Relaxed structures: Li2FeO3

Biaxial strain was applied to Li2FeO3 in the (100) plane. Positive strain is tensile. Indices refer to the conventional cell of the ordered crystal (Cmc21). The atoms and the rest of the lattice relaxed, so that the only stress is the imposed one.

Li2FeO3 (Cmc21), -2% biaxial strain in the (100) plane, spin-polarized, relaxed in PBEsol (VASP) (doubtful: the cells may differ in a second way, such as a distortion that only some of them made, so their differences needn't come from the stated change):
{"group": "Cm", "cell": {"a": 5.487, "b": 9.439, "c": 4.927, "beta": 90.0}, "sites": [["Fe", "2a", 0.1683, 0, 0.4522], ["Fe", "2a", 0.3109, 0.5, 0.9523], ["Li", "4b", 0.1678, 0.3283, 0.4509], ["Li", "4b", 0.3389, 0.1637, 0.9498], ["O", "2a", 0.1209, 0, 0.0895], ["O", "2a", 0.3511, 0.5, 0.5892], ["O", "4b", 0.1886, 0.3379, 0.0439], ["O", "4b", 0.3292, 0.1466, 0.5557]]}

Li2FeO3 (Cmc21), -1% biaxial strain in the (100) plane, spin-polarized, relaxed in PBEsol (VASP):
{"group": "Cmc2_1", "cell": {"a": 9.063, "b": 5.543, "c": 4.977}, "sites": [["Fe", "4a", 0, 0.3198, 0.0574], ["Li", "8b", 0.1663, 0.1663, 0.5508], ["O", "4a", 0, 0.3712, 0.4177], ["O", "8b", 0.1514, 0.1665, 0.9407]]}

Li2FeO3 (Cmc21), +1% biaxial strain in the (100) plane, spin-polarized, relaxed in PBEsol (VASP):
{"group": "Cmc2_1", "cell": {"a": 8.936, "b": 5.655, "c": 5.078}, "sites": [["Fe", "4a", 0, 0.3228, 0.0559], ["Li", "8b", 0.1648, 0.1641, 0.5536], ["O", "4a", 0, 0.3753, 0.4113], ["O", "8b", 0.1517, 0.1667, 0.9418]]}

Li2FeO3 (Cmc21), +2% biaxial strain in the (100) plane, spin-polarized, relaxed in PBEsol (VASP):
{"group": "Cmc2_1", "cell": {"a": 8.884, "b": 5.711, "c": 5.128}, "sites": [["Fe", "4a", 0, 0.3242, 0.0555], ["Li", "8b", 0.1641, 0.1632, 0.5545], ["O", "4a", 0, 0.3772, 0.4082], ["O", "8b", 0.1517, 0.1672, 0.9426]]}

Li2FeO3 (Cmc21), +2% biaxial strain in the (100) plane, other dimensions held, spin-polarized, relaxed in PBEsol (VASP):
{"group": "Cmc2_1", "cell": {"a": 8.995, "b": 5.711, "c": 5.128}, "sites": [["Fe", "4a", 0, 0.1759, 0.5553], ["Li", "8b", 0.1644, 0.3364, 0.054], ["O", "4a", 0, 0.123, 0.9083], ["O", "8b", 0.1507, 0.3318, 0.4432]]}
